Relaxed structures: Ta2NbVO10

Biaxial strain was applied to Ta2NbVO10 in the (001) plane. Positive strain is tensile. Indices refer to the conventional cell of the ordered crystal (Pm). The atoms and the rest of the lattice relaxed, so that the only stress is the imposed one.

Ta2NbVO10 (Pm), relaxed in r2SCAN (VASP):
{"group": "Pm", "cell": {"a": 3.922, "b": 3.78, "c": 12.7, "beta": 90.0}, "sites": [["Nb", "1b", 0.9446, 0.5, 0.639], ["O", "1a", 0.0148, 0, 0.0041], ["O", "1a", 0.5167, 0, 0.8505], ["O", "1a", 0.5225, 0, 0.1536], ["O", "1a", 0.9914, 0, 0.3236], ["O", "1a", 0.9992, 0, 0.6804], ["O", "1b", 0.0048, 0.5, 0.8121], ["O", "1b", 0.0088, 0.5, 0.1953], ["O", "1b", 0.489, 0.5, 0.6392], ["O", "1b", 0.503, 0.5, 0.35], ["O", "1b", 0.9952, 0.5, 0.4888], ["Ta", "1a", 0.0447, 0, 0.8556], ["Ta", "1a", 0.0541, 0, 0.155], ["V", "1b", 0.9112, 0.5, 0.3529]]}

Ta2NbVO10 (Pm), -0.8% biaxial strain in the (001) plane, relaxed in r2SCAN (VASP):
{"group": "Pm", "cell": {"a": 3.891, "b": 3.75, "c": 12.787, "beta": 90.07}, "sites": [["Nb", "1b", 0.0475, 0.5, 0.3619], ["O", "1a", 0.0068, 0, 0.6766], ["O", "1a", 0.4779, 0, 0.8474], ["O", "1a", 0.4837, 0, 0.1488], ["O", "1a", 0.9849, 0, 0.9958], ["O", "1a", 0.9977, 0, 0.319], ["O", "1b", 0.0041, 0.5, 0.5112], ["O", "1b", 0.4988, 0.5, 0.6498], ["O", "1b", 0.5088, 0.5, 0.3617], ["O", "1b", 0.992, 0.5, 0.8039], ["O", "1b", 0.9949, 0.5, 0.1886], ["Ta", "1a", 0.9526, 0, 0.8457], ["Ta", "1a", 0.9634, 0, 0.1434], ["V", "1b", 0.0868, 0.5, 0.6464]]}

Ta2NbVO10 (Pm), -0.8% biaxial strain in the (001) plane, relaxed in PBE (VASP):
{"group": "Pm", "cell": {"a": 3.929, "b": 3.774, "c": 12.88, "beta": 90.07}, "sites": [["Nb", "1b", 0.0508, 0.5, 0.3617], ["O", "1a", 0.0053, 0, 0.677], ["O", "1a", 0.4794, 0, 0.8483], ["O", "1a", 0.4854, 0, 0.148], ["O", "1a", 0.986, 0, 0.996], ["O", "1a", 0.9988, 0, 0.3193], ["O", "1b", 0.0038, 0.5, 0.5107], ["O", "1b", 0.4949, 0.5, 0.6485], ["O", "1b", 0.5083, 0.5, 0.3625], ["O", "1b", 0.9921, 0.5, 0.8045], ["O", "1b", 0.9965, 0.5, 0.1885], ["Ta", "1a", 0.9515, 0, 0.8459], ["Ta", "1a", 0.9616, 0, 0.1433], ["V", "1b", 0.0856, 0.5, 0.6458]]}

Ta2NbVO10 (Pm), -1.6% biaxial strain in the (001) plane, relaxed in r2SCAN (VASP):
{"group": "Pm", "cell": {"a": 3.859, "b": 3.72, "c": 12.877, "beta": 90.16}, "sites": [["Nb", "1b", 0.039, 0.5, 0.3626], ["O", "1a", 0.0039, 0, 0.6768], ["O", "1a", 0.4789, 0, 0.8486], ["O", "1a", 0.4853, 0, 0.1483], ["O", "1a", 0.9852, 0, 0.9957], ["O", "1a", 0.9955, 0, 0.3182], ["O", "1b", 0.0025, 0.5, 0.5111], ["O", "1b", 0.4991, 0.5, 0.6494], ["O", "1b", 0.5066, 0.5, 0.3629], ["O", "1b", 0.9922, 0.5, 0.803], ["O", "1b", 0.9945, 0.5, 0.1892], ["Ta", "1a", 0.9604, 0, 0.8464], ["Ta", "1a", 0.9737, 0, 0.1423], ["V", "1b", 0.0832, 0.5, 0.6455]]}

Ta2NbVO10 (Pm), -1.6% biaxial strain in the (001) plane, relaxed in PBE (VASP):
{"group": "Pm", "cell": {"a": 3.897, "b": 3.744, "c": 12.971, "beta": 90.15}, "sites": [["Nb", "1b", 0.0433, 0.5, 0.3625], ["O", "1a", 0.0024, 0, 0.6771], ["O", "1a", 0.4797, 0, 0.8495], ["O", "1a", 0.4867, 0, 0.1473], ["O", "1a", 0.9862, 0, 0.9959], ["O", "1a", 0.9964, 0, 0.3186], ["O", "1b", 0.0023, 0.5, 0.5107], ["O", "1b", 0.4953, 0.5, 0.6481], ["O", "1b", 0.5066, 0.5, 0.3637], ["O", "1b", 0.9922, 0.5, 0.8035], ["O", "1b", 0.9965, 0.5, 0.1892], ["Ta", "1a", 0.9586, 0, 0.8466], ["Ta", "1a", 0.9715, 0, 0.1422], ["V", "1b", 0.0822, 0.5, 0.645]]}

Ta2NbVO10 (Pm), -2.4% biaxial strain in the (001) plane, relaxed in r2SCAN (VASP):
{"group": "Pm", "cell": {"a": 3.828, "b": 3.689, "c": 12.967, "beta": 90.26}, "sites": [["Nb", "1b", 0.03, 0.5, 0.363], ["O", "1a", 0.0002, 0, 0.677], ["O", "1a", 0.4802, 0, 0.8504], ["O", "1a", 0.4886, 0, 0.1483], ["O", "1a", 0.9863, 0, 0.9955], ["O", "1a", 0.9946, 0, 0.3172], ["O", "1b", 0.0006, 0.5, 0.511], ["O", "1b", 0.4984, 0.5, 0.649], ["O", "1b", 0.5045, 0.5, 0.3648], ["O", "1b", 0.9915, 0.5, 0.8019], ["O", "1b", 0.995, 0.5, 0.1897], ["Ta", "1a", 0.968, 0, 0.8468], ["Ta", "1a", 0.9838, 0, 0.141], ["V", "1b", 0.0784, 0.5, 0.6444]]}

Ta2NbVO10 (Pm), -2.4% biaxial strain in the (001) plane, relaxed in PBE (VASP):
{"group": "Pm", "cell": {"a": 3.866, "b": 3.714, "c": 13.063, "beta": 90.24}, "sites": [["Nb", "1b", 0.0347, 0.5, 0.363], ["O", "1a", 0.4808, 0, 0.8513], ["O", "1a", 0.4885, 0, 0.147], ["O", "1a", 0.9866, 0, 0.9957], ["O", "1a", 0.9944, 0, 0.3178], ["O", "1a", 0.9994, 0, 0.6774], ["O", "1b", 0.0006, 0.5, 0.5105], ["O", "1b", 0.4957, 0.5, 0.6477], ["O", "1b", 0.5044, 0.5, 0.3654], ["O", "1b", 0.9919, 0.5, 0.8025], ["O", "1b", 0.9959, 0.5, 0.1897], ["Ta", "1a", 0.9666, 0, 0.8472], ["Ta", "1a", 0.9817, 0, 0.1409], ["V", "1b", 0.0786, 0.5, 0.6439]]}

Ta2NbVO10 (Pm), -2.4% biaxial strain in the (001) plane, other dimensions held, relaxed in r2SCAN (VASP):
{"group": "Pm", "cell": {"a": 3.828, "b": 3.689, "c": 12.7, "beta": 90.0}, "sites": [["Nb", "1b", 0.0389, 0.5, 0.6374], ["O", "1a", 0.0056, 0, 0.3247], ["O", "1a", 0.4742, 0, 0.1516], ["O", "1a", 0.4828, 0, 0.8506], ["O", "1a", 0.9836, 0, 0.0046], ["O", "1a", 0.9953, 0, 0.6817], ["O", "1b", 0.0018, 0.5, 0.4886], ["O", "1b", 0.506, 0.5, 0.3502], ["O", "1b", 0.5103, 0.5, 0.6375], ["O", "1b", 0.9913, 0.5, 0.1974], ["O", "1b", 0.9938, 0.5, 0.8105], ["Ta", "1a", 0.9569, 0, 0.1542], ["Ta", "1a", 0.9727, 0, 0.857], ["V", "1b", 0.0869, 0.5, 0.354]]}

Ta2NbVO10 (Pm), -2.4% biaxial strain in the (001) plane, other dimensions held, relaxed in PBE (VASP):
{"group": "Pm", "cell": {"a": 3.866, "b": 3.714, "c": 12.793, "beta": 90.0}, "sites": [["Nb", "1b", 0.9572, 0.5, 0.6375], ["O", "1a", 0.0044, 0, 0.6814], ["O", "1a", 0.016, 0, 0.0044], ["O", "1a", 0.5171, 0, 0.8519], ["O", "1a", 0.5249, 0, 0.1507], ["O", "1a", 0.9951, 0, 0.3243], ["O", "1b", 0.0055, 0.5, 0.8104], ["O", "1b", 0.0084, 0.5, 0.1969], ["O", "1b", 0.4899, 0.5, 0.6364], ["O", "1b", 0.4968, 0.5, 0.3515], ["O", "1b", 0.9979, 0.5, 0.4891], ["Ta", "1a", 0.0297, 0, 0.8571], ["Ta", "1a", 0.044, 0, 0.154], ["V", "1b", 0.9131, 0.5, 0.3544]]}
